Relaxed structures: TiNi2

A uniaxial stress strained TiNi2 along [001]. Positive strain is tensile. The atoms and the rest of the lattice relaxed, so that the only stress is the imposed one.

TiNi2 (Fd-3m), relaxed in optB86b-vdW (VASP):
{"group": "Fd-3m", "origin": 2, "cell": {"a": 6.656}, "sites": [["Ni", "16d", 0, 0, 0.5], ["Ti", "8a", 0.125, 0.125, 0.125]]}

TiNi2 (Fd-3m), relaxed in SCAN+rVV10 (VASP):
{"group": "Fd-3m", "origin": 2, "cell": {"a": 6.608}, "sites": [["Ni", "16c", 0, 0, 0], ["Ti", "8b", 0.125, 0.125, 0.625]]}

TiNi2 (Fd-3m), -1.6% uniaxial strain along [001], relaxed in r2SCAN (our DFT code):
{"group": "I4_1/amd", "origin": 2, "cell": {"a": 4.724, "c": 6.54}, "sites": [["Ni", "8d", 0, 0, 0.5], ["Ti", "4a", 0, 0.25, 0.875]]}

TiNi2 (Fd-3m), -1.6% uniaxial strain along [001], relaxed in PBEsol (our DFT code):
{"group": "I4_1/amd", "origin": 2, "cell": {"a": 4.706, "c": 6.513}, "sites": [["Ni", "8d", 0, 0, 0.5], ["Ti", "4a", 0, 0.25, 0.875]]}

TiNi2 (Fd-3m), -1.6% uniaxial strain along [001], relaxed in HSE06 (our DFT code):
{"group": "I4_1/amd", "origin": 2, "cell": {"a": 4.718, "c": 6.532}, "sites": [["Ni", "8d", 0, 0, 0.5], ["Ti", "4a", 0, 0.25, 0.875]]}

TiNi2 (Fd-3m), -1.6% uniaxial strain along [001], relaxed in LDA (CP2K):
{"group": "I4_1/amd", "origin": 2, "cell": {"a": 4.657, "c": 6.445}, "sites": [["Ni", "8d", 0, 0, 0.5], ["Ti", "4a", 0, 0.25, 0.875]]}

TiNi2 (Fd-3m), -0.8% uniaxial strain along [001], relaxed in r2SCAN (our DFT code):
{"group": "I4_1/amd", "origin": 2, "cell": {"a": 4.711, "c": 6.593}, "sites": [["Ni", "8d", 0, 0, 0.5], ["Ti", "4a", 0, 0.25, 0.875]]}

TiNi2 (Fd-3m), -0.8% uniaxial strain along [001], relaxed in PBEsol (our DFT code):
{"group": "I4_1/amd", "origin": 2, "cell": {"a": 4.693, "c": 6.566}, "sites": [["Ni", "8d", 0, 0, 0.5], ["Ti", "4a", 0, 0.25, 0.875]]}

TiNi2 (Fd-3m), -0.8% uniaxial strain along [001], relaxed in HSE06 (our DFT code):
{"group": "I4_1/amd", "origin": 2, "cell": {"a": 4.706, "c": 6.585}, "sites": [["Ni", "8d", 0, 0, 0.5], ["Ti", "4a", 0, 0.25, 0.875]]}

TiNi2 (Fd-3m), -0.8% uniaxial strain along [001], relaxed in LDA (CP2K):
{"group": "I4_1/amd", "origin": 2, "cell": {"a": 4.644, "c": 6.497}, "sites": [["Ni", "8d", 0, 0, 0.5], ["Ti", "4a", 0, 0.25, 0.875]]}

TiNi2 (Fd-3m), +0.8% uniaxial strain along [001], relaxed in r2SCAN (our DFT code):
{"group": "I4_1/amd", "origin": 2, "cell": {"a": 4.688, "c": 6.699}, "sites": [["Ni", "8d", 0, 0, 0.5], ["Ti", "4a", 0, 0.25, 0.875]]}

TiNi2 (Fd-3m), +0.8% uniaxial strain along [001], relaxed in PBEsol (our DFT code):
{"group": "I4_1/amd", "origin": 2, "cell": {"a": 4.668, "c": 6.672}, "sites": [["Ni", "8d", 0, 0, 0.5], ["Ti", "4a", 0, 0.25, 0.875]]}

TiNi2 (Fd-3m), +0.8% uniaxial strain along [001], relaxed in HSE06 (our DFT code):
{"group": "I4_1/amd", "origin": 2, "cell": {"a": 4.683, "c": 6.692}, "sites": [["Ni", "8d", 0, 0, 0.5], ["Ti", "4a", 0, 0.25, 0.875]]}

TiNi2 (Fd-3m), +0.8% uniaxial strain along [001], relaxed in LDA (CP2K):
{"group": "I4_1/amd", "origin": 2, "cell": {"a": 4.619, "c": 6.602}, "sites": [["Ni", "8d", 0, 0, 0.5], ["Ti", "4a", 0, 0.25, 0.875]]}

TiNi2 (Fd-3m), +1.6% uniaxial strain along [001], relaxed in r2SCAN (our DFT code):
{"group": "I4_1/amd", "origin": 2, "cell": {"a": 4.676, "c": 6.752}, "sites": [["Ni", "8d", 0, 0, 0.5], ["Ti", "4a", 0, 0.25, 0.875]]}

TiNi2 (Fd-3m), +1.6% uniaxial strain along [001], relaxed in PBEsol (our DFT code):
{"group": "I4_1/amd", "origin": 2, "cell": {"a": 4.657, "c": 6.725}, "sites": [["Ni", "8d", 0, 0, 0.5], ["Ti", "4a", 0, 0.25, 0.875]]}

TiNi2 (Fd-3m), +1.6% uniaxial strain along [001], relaxed in optB86b-vdW (VASP):
{"group": "I4_1/amd", "origin": 2, "cell": {"a": 4.683, "c": 6.763}, "sites": [["Ni", "8d", 0, 0, 0.5], ["Ti", "4a", 0, 0.25, 0.875]]}

TiNi2 (Fd-3m), +1.6% uniaxial strain along [001], relaxed in SCAN+rVV10 (VASP):
{"group": "I4_1/amd", "origin": 2, "cell": {"a": 4.655, "c": 6.713}, "sites": [["Ni", "8d", 0, 0, 0.5], ["Ti", "4a", 0, 0.25, 0.875]]}

TiNi2 (Fd-3m), +1.6% uniaxial strain along [001], relaxed in HSE06 (our DFT code):
{"group": "I4_1/amd", "origin": 2, "cell": {"a": 4.671, "c": 6.745}, "sites": [["Ni", "8d", 0, 0, 0.5], ["Ti", "4a", 0, 0.25, 0.875]]}

TiNi2 (Fd-3m), +1.6% uniaxial strain along [001], relaxed in LDA (CP2K):
{"group": "I4_1/amd", "origin": 2, "cell": {"a": 4.606, "c": 6.654}, "sites": [["Ni", "8d", 0, 0, 0.5], ["Ti", "4a", 0, 0.25, 0.875]]}

TiNi2 (Fd-3m), +1.6% uniaxial strain along [001], other dimensions held, relaxed in r2SCAN (our DFT code):
{"group": "I4_1/amd", "origin": 2, "cell": {"a": 4.699, "c": 6.752}, "sites": [["Ni", "8d", 0, 0, 0.5], ["Ti", "4a", 0, 0.25, 0.875]]}

TiNi2 (Fd-3m), +1.6% uniaxial strain along [001], other dimensions held, relaxed in PBEsol (our DFT code):
{"group": "I4_1/amd", "origin": 2, "cell": {"a": 4.68, "c": 6.725}, "sites": [["Ni", "8d", 0, 0, 0.5], ["Ti", "4a", 0, 0.25, 0.875]]}

TiNi2 (Fd-3m), +1.6% uniaxial strain along [001], other dimensions held, relaxed in HSE06 (our DFT code):
{"group": "I4_1/amd", "origin": 2, "cell": {"a": 4.694, "c": 6.745}, "sites": [["Ni", "8d", 0, 0, 0.5], ["Ti", "4a", 0, 0.25, 0.875]]}

TiNi2 (Fd-3m), +1.6% uniaxial strain along [001], other dimensions held, relaxed in LDA (CP2K):
{"group": "I4_1/amd", "origin": 2, "cell": {"a": 4.631, "c": 6.654}, "sites": [["Ni", "8d", 0, 0, 0.5], ["Ti", "4a", 0, 0.25, 0.875]]}
